Cd2Hg4Se5S (P1)

Cd2Hg4Se5S was built from CdHg2Se3 (Cc) by replacing 16.7% of the Se by S in an ordered pattern.

Method
We optimised the atoms and lattice with plane-wave r2SCAN in VASP. We then ran the hybrid HSE06 (VASP) on the result. For comparison we relaxed it with PBEsol (GPAW) and the machine-learned potential MACE-MPA-0+D3(BJ).

Computing times, on virtual CPUs of a shared Intel Xeon server
Method | k-points | One run
r2SCAN (VASP) | 4×4×4 | not given
PBEsol (GPAW) | 4×4×4 | 2.3 min on 8 CPUs
HSE06 (VASP) | 2×2×2 | not given
MACE-MPA-0+D3(BJ) | n/a | under 1 s on 1 CPU
One run is the wall time to compute the 12-atom cell from scratch, at fixed geometry with those k-points, plus any analysis of its bands, orbitals and charges, which differs between methods.

Spin-orbit coupling is left out of the properties listed below, though the crystal holds Hg. The formation energy's elemental references include the S8 molecule.

Structure
The crystal is triclinic (P1). Its primitive cell in POSCAR format:
Cd2Hg4Se5S
1.0
3.7549 -6.5015 -0.0015
3.7542 6.5012 -0.0021
-2.5141 -0.0002 7.0859
S Se Cd Hg
1 5 2 4
Direct
0.9567 0.7893 0.1249
0.7916 0.956 0.6255
0.2947 0.4598 0.1265
0.4574 0.2937 0.6288
0.1263 0.6276 0.6263
0.6268 0.1271 0.1241
0.4155 0.5827 0.5006
0.594 0.4273 0.0045
0.9208 0.0756 0.0036
0.0798 0.9134 0.4893
0.7488 0.2502 0.5013
0.2431 0.7531 0.0046

Stability
At 0 K, MACE-MPA-0+D3(BJ) finds no imaginary vibration at the zone centre. Its r2SCAN energy of mixing from CdHg2Se3 and CdHg2S3 in the Cc structure is +3 meV/atom.

Properties
Property | r2SCAN | HSE06 | PBEsol | MACE-MPA-0+D3(BJ)
Band gap (eV) | 0.00 | 0.46 | 0.00 | n/a
Formation energy (eV/atom) | −0.401 | n/a | −0.340 | −0.324
Volume per atom (Å³) | 28.82 | n/a | 28.11 | 28.81
Bulk modulus (GPa) | n/a | n/a | n/a | 45

It has no band gap in r2SCAN. SOGGA11 in the program VASP disagrees on the volume per atom, giving 31.62 Å³.